Relaxed structures: Ti3Co2Pd2As4

One point defect at a time was put into Ti3Co2Pd2As4: Co vacancy (11-fold site); As vacancy (next to 3 Co, 1 Pd and 4 Ti); Pd vacancy (10-fold site). The perfect cell has 33 atoms. Its lattice was held, and the atoms relaxed.

Ti3Co2Pd2As4 (Pm), relaxed in r2SCAN:
{"group": "Pm", "cell": {"a": 6.265, "b": 3.776, "c": 7.178, "beta": 91.54}, "sites": [["As", "1a", 0.2821, 0, 0.533], ["As", "1a", 0.7737, 0, 0.2849], ["As", "1b", 0.2738, 0.5, 0.0965], ["As", "1b", 0.773, 0.5, 0.8206], ["Co", "1a", 0.4046, 0, 0.2297], ["Co", "1b", 0.6534, 0.5, 0.1246], ["Pd", "1a", 0.8821, 0, 0.6121], ["Pd", "1b", 0.1901, 0.5, 0.7476], ["Ti", "1a", 0.001, 0, 0.0028], ["Ti", "1a", 0.4963, 0, 0.8716], ["Ti", "1b", 0.5564, 0.5, 0.48]]}

Ti3Co2Pd2As4 (Pm), relaxed in PBEsol:
{"group": "Pm", "cell": {"a": 6.176, "b": 3.759, "c": 7.156, "beta": 91.5}, "sites": [["As", "1a", 0.2784, 0, 0.532], ["As", "1a", 0.7782, 0, 0.2862], ["As", "1b", 0.2736, 0.5, 0.0963], ["As", "1b", 0.7729, 0.5, 0.8201], ["Co", "1a", 0.4042, 0, 0.2311], ["Co", "1b", 0.6571, 0.5, 0.1244], ["Pd", "1a", 0.8799, 0, 0.6136], ["Pd", "1b", 0.1889, 0.5, 0.7463], ["Ti", "1a", 0.0012, 0, 0.0008], ["Ti", "1a", 0.4952, 0, 0.8713], ["Ti", "1b", 0.5567, 0.5, 0.4811]]}

A neutral Co vacancy (11-fold site) in Ti3Co2Pd2As4 (Pm), 33-atom cell, relaxed in r2SCAN:
32
Lattice="6.2654 -3.7765 -0.0104 -0.1807 3.7765 7.1759 -6.2654 -7.5529 0.0104" pbc="T T T"
Ti -0.008 -3.781 0.004
Ti -3.13 -7.543 0.913
Ti -3.137 -3.777 0.925
Ti 3.14 -3.783 0.892
As 1.412 -1.882 1.147
As -4.88 -5.672 1.32
As 1.388 -5.659 1.292
Pd -1.219 -9.439 1.82
Pd -1.248 -5.676 1.821
Pd -1.252 -1.879 1.812
Pd 0.675 -7.542 2.797
Pd 0.678 -3.731 2.77
Pd 0.685 -0.051 2.789
As 4.398 -3.772 3.328
As -1.845 -7.562 3.363
As -1.844 -3.772 3.356
Ti -3.574 -5.665 3.738
Ti 2.666 -5.684 3.739
Ti 2.653 -1.869 3.736
As 1.289 -3.782 5.134
As -4.93 -3.83 5.174
As 1.321 0.045 5.161
Co 3.568 -3.776 5.507
Co 3.596 -0.013 5.534
Co -2.649 -3.762 5.553
Co -4.25 -1.909 6.305
Co 2.016 -1.874 6.274
As -1.949 -5.668 6.503
As -1.866 -1.863 6.478
As 4.414 -1.907 6.461
Ti -0.204 -3.788 7.142
Ti -0.202 -7.533 7.153

A neutral Co vacancy (11-fold site) in Ti3Co2Pd2As4 (Pm), 33-atom cell, relaxed in PBEsol:
32
Lattice="6.1758 -3.7585 -0.009 -0.1766 3.7585 7.154 -6.1758 -7.517 0.009" pbc="T T T"
Ti -0.015 -3.768 0.015
Ti -3.076 -7.499 0.92
Ti -3.089 -3.762 0.924
Ti 3.102 -3.766 0.897
As 1.395 -1.869 1.111
As -4.814 -5.646 1.318
As 1.367 -5.633 1.292
Pd -1.196 -9.394 1.835
Pd -1.213 -5.647 1.825
Pd -1.227 -1.871 1.812
Pd 0.692 -3.701 2.743
Pd 0.681 -7.508 2.786
Pd 0.69 -0.061 2.77
As -1.791 -3.753 3.349
As 4.361 -3.758 3.329
As -1.79 -7.524 3.365
Ti 2.625 -5.66 3.72
Ti -3.521 -5.639 3.703
Ti 2.613 -1.858 3.715
As 1.239 -3.764 5.106
As 1.284 0.075 5.142
As -4.879 -3.845 5.16
Co 3.516 -3.76 5.483
Co -2.601 -3.743 5.52
Co 3.554 -0.013 5.512
Co -4.217 -1.907 6.282
Co 1.96 -1.86 6.252
As 4.348 -1.901 6.444
As -1.944 -5.636 6.498
As -1.842 -1.856 6.46
Ti -0.212 -7.486 7.147
Ti -0.201 -3.776 7.136

A neutral As vacancy (next to 3 Co, 1 Pd and 4 Ti) in Ti3Co2Pd2As4 (Pm), 33-atom cell, spin-polarized, relaxed in r2SCAN:
32
Lattice="6.2654 -3.7765 -0.0104 -0.1807 3.7765 7.1759 -6.2654 -7.5529 0.0104" pbc="T T T"
Ti 0.021 -3.761 0.007
Ti 3.131 -3.888 0.878
Ti -3.14 -3.796 0.917
Ti -3.17 -7.402 0.967
As -5 -5.63 1.226
As 1.367 -5.711 1.312
Pd -1.371 -9.431 1.37
As 1.428 -1.859 1.356
Pd -1.244 -5.649 1.832
Pd -1.236 -1.919 1.857
Pd 0.599 -7.623 2.79
Pd 0.684 -3.793 2.766
Pd 0.586 0.11 2.799
As -1.874 -7.593 3.323
As 4.354 -3.723 3.263
As -1.841 -3.798 3.413
Ti -3.589 -5.677 3.706
Ti 2.673 -5.686 3.732
Ti 2.644 -1.861 3.723
As 1.259 -3.779 5.115
As -4.952 -3.824 5.158
As 1.311 0.034 5.167
Co 3.577 -3.77 5.467
Co 3.718 0.143 5.597
Co -2.553 -3.949 5.696
Co -4.257 -1.898 6.281
Co 2.022 -1.895 6.297
Co -3.912 -5.662 6.436
As -1.896 -1.856 6.499
As 4.388 -1.903 6.503
Ti -0.232 -3.683 7.132
Ti -0.179 3.662 7.158

A neutral As vacancy (next to 3 Co, 1 Pd and 4 Ti) in Ti3Co2Pd2As4 (Pm), 33-atom cell, spin-polarized, relaxed in PBEsol:
32
Lattice="6.1758 -3.7585 -0.009 -0.1766 3.7585 7.154 -6.1758 -7.517 0.009" pbc="T T T"
Ti -3.065 -7.587 0.897
Ti -3.08 -3.782 0.919
Ti 3.112 -3.661 0.87
As -4.836 -5.642 1.262
As 1.389 -5.64 1.264
As 1.32 -1.87 1.31
Pd -1.205 -9.367 1.691
Pd -1.234 -5.652 1.796
Pd -1.236 -1.895 1.834
Pd 0.68 -7.512 2.754
Pd 0.696 -3.789 2.752
Pd 0.662 0.024 2.76
As 4.365 -3.731 3.309
As -1.761 -7.507 3.401
As -1.771 -3.798 3.4
Ti 2.662 -5.671 3.726
Ti 2.666 -1.835 3.707
Ti -3.52 -5.645 3.752
As -4.92 -3.765 5.12
As 1.241 -3.762 5.102
As 1.256 0.01 5.111
Co 3.552 -3.759 5.48
Co -2.565 -3.965 5.619
Co 3.611 0.2 5.605
Co 1.977 -1.865 6.24
Co -4.221 -1.892 6.255
Co 1.919 1.88 6.31
As -1.88 -1.919 6.439
As 4.292 -1.847 6.46
Ti -0.227 -3.742 7.12
Ti -0.203 -0.013 7.137
Ti 5.934 0.001 7.111

A neutral Pd vacancy (10-fold site) in Ti3Co2Pd2As4 (Pm), 33-atom cell, relaxed in r2SCAN:
32
Lattice="6.2654 -3.7765 -0.0104 -0.1807 3.7765 7.1759 -6.2654 -7.5529 0.0104" pbc="T T T"
Ti 0.01 -7.595 0
Ti -6.256 -7.55 0.01
Ti -3.14 -7.557 0.903
Ti -3.153 -3.802 0.904
Ti 3.112 -3.75 0.908
As 1.389 -5.66 1.284
As 1.355 -1.793 1.346
As -4.903 -5.77 1.375
Pd -1.216 -9.476 1.838
Pd -1.217 -5.655 1.803
Pd -1.22 -1.86 1.823
Pd 0.69 -7.578 2.777
Pd 0.67 -3.747 2.774
As -1.858 -7.554 3.325
As -1.854 -3.768 3.343
As 4.379 -3.783 3.318
Ti 2.677 -5.656 3.722
Ti 2.695 -1.898 3.728
Ti -3.574 -5.665 3.76
As 1.285 0.002 5.008
As 1.284 -3.781 5.136
As -4.977 -3.772 5.151
Co -2.678 -3.78 5.536
Co 3.603 -3.774 5.532
Co 3.597 0.003 5.51
Co -4.253 -1.876 6.335
Co 2.013 -1.872 6.264
Co 1.993 1.858 6.294
As -1.887 -5.671 6.496
As -1.865 -1.893 6.491
As 4.377 -1.876 6.487
Ti -0.143 0.038 7.103

A neutral Pd vacancy (10-fold site) in Ti3Co2Pd2As4 (Pm), 33-atom cell, relaxed in PBEsol:
32
Lattice="6.1758 -3.7585 -0.009 -0.1766 3.7585 7.154 -6.1758 -7.517 0.009" pbc="T T T"
Ti 0.008 -7.565 0.012
Ti -6.171 -7.514 0.014
Ti -3.086 -7.522 0.905
Ti -3.103 -3.788 0.904
Ti 3.076 -3.727 0.915
As 1.372 -5.632 1.28
As -4.836 -5.754 1.383
As 1.332 -1.774 1.354
Pd -1.195 -9.426 1.844
Pd -1.19 -5.628 1.806
Pd -1.202 -1.857 1.827
Pd 0.695 -7.538 2.756
Pd 0.677 -3.73 2.754
As -1.805 -7.515 3.324
As -1.803 -3.752 3.341
As 4.368 -3.767 3.322
Ti -3.525 -5.637 3.741
Ti 2.643 -5.625 3.704
Ti 2.663 -1.894 3.71
As 1.234 0.002 4.96
As -4.934 -3.752 5.122
As 1.245 -3.767 5.11
Co -2.635 -3.761 5.509
Co 3.557 -3.757 5.505
Co 3.54 0.003 5.478
Co 1.955 -1.859 6.239
Co -4.211 -1.87 6.322
Co 1.935 1.847 6.276
As -1.862 -5.646 6.476
As -1.831 -1.884 6.473
As 4.313 -1.865 6.469
Ti -0.138 0.045 7.094
